AgZrPd2 (P4/mmm)

AgZrPd2 was built from MgZrPd2 (P4/mmm) by replacing Mg by Ag.

How was it computed?
PBEsol: plane-wave DFT (our DFT code), gave the structure
SevenNet-l3i5: machine-learned potential, relaxed for itself

Computing times, on virtual CPUs of a shared AMD EPYC server
Method | k-points | One run
PBEsol (our DFT code) | 13×13×6 | 22 s on 1 CPU
v2-sregTM (VASP) | 13×13×6 | not given
r2SCAN (GPAW) | 13×13×6 | not given
HSE06 (our DFT code) | 11×11×5 | 39 s on 4 CPUs
SevenNet-l3i5 | n/a | under 1 s on 1 CPU
One run is the wall time to compute the 4-atom cell from scratch, at fixed geometry with those k-points, plus any analysis of its bands, orbitals and charges, which differs between methods.

The cell's proportions changed by 23% as it relaxed. The plasma energy is the unscreened one, from the bands' slopes on the Fermi surface, which was sampled on a fine grid of its own, and not on the k-mesh. It is not the plasmon's energy, which is shifted by transitions between bands. Among metals that have been measured, Drude fits to optical data mostly come within 10% of such values for simple and noble metals. They are up to about 40% lower for transition metals and their compounds, and lower still for strongly correlated ones. The mean over directions is a root mean square. The product ρλ of resistivity and mean free path follows from the Fermi surface alone, which was sampled on a fine grid of its own, and not on the k-mesh. It assumes one mean free path λ for all electrons, and gives neither ρ nor λ by itself. The smaller it is, the less resistivity a thin film's or wire's surfaces add. As a guide to real films it is rough: among metals that have been measured, fits to resistivity against thickness match it for some, and are larger for most, at times tenfold. The mean over directions is a harmonic one, and can be far from the value in any one direction: here the values in the basal plane and along c differ by a factor of up to 1.6.

Where are the atoms?
data_AgZrPd2
_symmetry_space_group_name_H-M 'P4/mmm'
_symmetry_Int_Tables_number 123
_cell_length_a 3.415
_cell_length_b 3.415
_cell_length_c 5.727
_cell_angle_alpha 90
_cell_angle_beta 90
_cell_angle_gamma 90
loop_
_atom_site_label
_atom_site_fract_x
_atom_site_fract_y
_atom_site_fract_z
Ag1 0 0 0
Zr1 0 0 0.5
Pd1 0.5 0.5 0.2497

What is known of its stability?
At 0 K, PBEsol finds an imaginary vibration in a supercell of 128 atoms, which may only come from too few k-points.

What does the calculation predict?
Property | Method and value
Formation energy (eV/atom) | PBEsol gives −0.533, SevenNet-l3i5 gives −0.504
Volume per atom (Å³) | PBEsol gives 16.70, SevenNet-l3i5 gives 17.87
Drude plasma energy (mean over directions), in eV | PBEsol gives 4.46
Resistivity times mean free path, ρλ (mean over directions), in 10⁻¹⁶ Ω m² | PBEsol gives 15.3

It has no band gap in PBEsol. It has none in HSE06 either. r2SCAN in the program VASP has no result, as it relaxes the parent to another structure.